Relaxed structures: Ta3W3Al2

In Ta3W3Al2, every Ta atom was replaced by Ti or Nb. Each began in the structure of Ta3W3Al2, and the atoms and the lattice relaxed within its symmetry.

Ta3W3Al2 (R32), relaxed in PBE (VASP):
{"group": "R32", "cell": {"a": 7.213, "c": 8.785}, "sites": [["Al", "6c", 0, 0, 0.2486], ["Ta", "9e", 0, 0.7459, 0.5], ["W", "9d", 0, 0.2513, 0]]}

Ti3W3Al2 (R32), relaxed in PBE (VASP):
{"group": "R32", "cell": {"a": 7.15, "c": 8.607}, "sites": [["Al", "6c", 0, 0, 0.2492], ["Ti", "9e", 0, 0.734, 0.5], ["W", "9d", 0, 0.251, 0]]}

Nb3W3Al2 (R32), relaxed in PBE (VASP):
{"group": "R32", "cell": {"a": 7.216, "c": 8.792}, "sites": [["Al", "6c", 0, 0, 0.2488], ["Nb", "9e", 0, 0.7463, 0.5], ["W", "9d", 0, 0.2482, 0]]}
